Relaxed structures: ZnO

One point defect at a time was put into ZnO: O vacancy; Zn vacancy; H interstitial. The perfect cell has 32 atoms. Its lattice was held, and the atoms relaxed.

A neutral O vacancy in ZnO (Fm-3m), 32-atom cell, relaxed in PBEsol (VASP):
{"group": "Im-3m", "cell": {"a": 8.548}, "sites": [["O", "6b", 0, 0, 0.5], ["O", "24h", 0, 0.2494, 0.2494], ["Zn", "8c", 0.25, 0.25, 0.25], ["Zn", "12d", 0, 0.25, 0.5], ["Zn", "12e", 0, 0, 0.2417]]}

A neutral Zn vacancy in ZnO (Fm-3m), 32-atom cell, spin-polarized, relaxed in PBEsol (VASP):
{"group": "Im-3m", "cell": {"a": 8.548}, "sites": [["O", "8c", 0.25, 0.25, 0.25], ["O", "12d", 0, 0.25, 0.5], ["O", "12e", 0, 0, 0.2667], ["Zn", "6b", 0, 0, 0.5], ["Zn", "24h", 0, 0.2454, 0.2454]]}

A neutral H interstitial in ZnO (Fm-3m), 32-atom cell, relaxed in PBEsol (VASP):
33
Lattice="4.2739 4.2739 4.2739 4.2739 -4.2739 4.2739 4.2739 -4.2739 -4.2739" pbc="T T T"
H 4.713 -3.821 -2.584
O 6.354 -2.185 -2.135
Zn 6.416 -6.404 -0.001
O 6.438 -4.27 -0.025
Zn 4.293 -4.246 0.033
Zn 2.136 -2.123 -0.002
O 4.269 -2.101 -0.025
Zn 6.41 -2.129 -0.008
O 8.543 -6.46 0.055
O 2.08 0.004 0.053
O 6.432 -6.375 2.139
O 4.273 -4.266 2.057
Zn 6.413 -4.239 2.125
O 8.547 -4.188 2.135
Zn 8.567 -2.164 2.115
O 2.164 -2.107 2.139
Zn 4.299 -2.126 2.125
O 6.397 -2.142 2.136
O 4.35 0.008 2.135
Zn 6.374 0.028 2.115
Zn 8.519 -6.187 2.164
Zn 2.35 -0.02 2.163
O 8.414 -0.125 2.268
O 10.706 -4.27 4.244
O 4.269 2.167 4.244
Zn 8.557 -4.239 4.269
Zn 6.407 -2.132 4.275
O 8.546 -2.141 4.284
Zn 4.299 0.018 4.269
O 6.397 0.007 4.284
Zn 8.557 -2.126 6.382
Zn 6.413 0.018 6.382
Zn 8.519 -0.021 8.33
